TiCuAl2 (P3m1)

This crystal was built from TiAgAl2 (P3m1; itself made from Ti by substitution) by replacing Ag by Cu.

The geometry is from PBEsol (our DFT code, 420 eV cutoff) under symmetry constraints. Values from the machine-learned potential PET-MAD-S 1.6 follow a separate relaxation.

Computing times, on virtual CPUs of a shared Intel Xeon (Granite Rapids) server
Method | k-points | One run
PBEsol (our DFT code) | 14×14×4 | 25 s on 1 CPU
r2SCAN (our DFT code) | 14×14×4 | 23 s on 1 CPU
PET-MAD-S 1.6 | n/a | under 1 s on 1 CPU
One run is the wall time to compute the 4-atom cell from scratch, at fixed geometry with those k-points, plus any analysis of its bands, orbitals and charges, which differs between methods.

PBEsol: This metal's shear constants change too much with the k-mesh or smearing to give. The plasma energy is the unscreened one, from the bands' slopes on the Fermi surface, which was sampled on a fine grid of its own, and not on the k-mesh. It is not the plasmon's energy, which is shifted by transitions between bands. Among metals that have been measured, Drude fits to optical data mostly come within 10% of such values for simple and noble metals. They are up to about 40% lower for transition metals and their compounds, and lower still for strongly correlated ones. The mean over directions is a root mean square. The product ρλ of resistivity and mean free path follows from the Fermi surface alone, which was sampled on a fine grid of its own, and not on the k-mesh. It assumes one mean free path λ for all electrons, and gives neither ρ nor λ by itself. The smaller it is, the less resistivity a thin film's or wire's surfaces add. As a guide to real films it is rough: among metals that have been measured, fits to resistivity against thickness match it for some, and are larger for most, at times tenfold. The mean over directions is a harmonic one, and can be far from the value in any one direction: here the values in the basal plane and along c differ by a factor of up to 1.6.

Method | Formation energy (eV/atom) | Volume per atom (Å³) | Drude plasma energy (mean over directions), in eV | Resistivity times mean free path, ρλ (mean over directions), in 10⁻¹⁶ Ω m²
PBEsol | −0.059 | 14.87 | 3.83 | 12.1
PET-MAD-S 1.6 | −0.063 | 15.06 | n/a | n/a

It has no band gap in PBEsol.

At 0 K, PBEsol in the program GPAW finds no imaginary vibration at the zone centre.

The crystal is trigonal (P3m1). Its primitive cell in extended XYZ format, in Å:
4
Lattice="2.801 0 0 -1.4005 2.4258 0 0 0 8.7541" pbc="T T T"
Al 1.401 0.809 1.084
Al 0 0 7.526
Ti 0 0 3.362
Cu 1.401 0.809 5.537